Relaxed structures: NaCoO2

The amount of Pb in NaCoO2 was varied, by putting it in place of one Na atom in cells of 32 and 16 atoms. In each cell the atoms and the lattice relaxed.

Pb substituting for Na in NaCoO2 (P63/mmc), 12.5% Pb, spin-polarized, relaxed in PBE (VASP):
{"group": "P-6m2", "cell": {"a": 5.931, "c": 10.62}, "sites": [["Co", "2i", "2/3", "1/3", 0.2558], ["Co", "6n", 0.1679, 0.3359, 0.2547], ["Na", "1d", "1/3", "2/3", 0.5], ["Na", "3j", 0.0017, 0.5009, 0], ["Na", "3k", 0.3325, 0.1662, 0.5], ["O", "2g", 0, 0, 0.3452], ["O", "2h", "1/3", "2/3", 0.1607], ["O", "6n", 0.0017, 0.5009, 0.3459], ["O", "6n", 0.3399, 0.17, 0.1625], ["Pb", "1a", 0, 0, 0]]}

Pb substituting for Na in NaCoO2 (P63/mmc), 25% Pb, relaxed in PBE (VASP):
16
Lattice="2.9659 0 0 -1.483 2.5686 0 0 0 22.3718" pbc="T T T"
O 0.08 1.663 0.35
Pb 0.079 1.66 2.81
O 0.08 1.663 5.269
Co -1.403 2.519 6.189
O 1.563 0.806 7.161
Na 0.081 1.663 8.794
O 1.565 0.806 10.432
Co -1.401 2.519 11.395
O 0.082 1.663 12.36
Na 1.565 0.806 13.995
O 0.082 1.663 15.631
Co -1.401 2.519 16.595
O 1.565 0.806 17.559
Na 0.081 1.663 19.196
O 1.563 0.806 20.83
Co -1.403 2.519 21.802
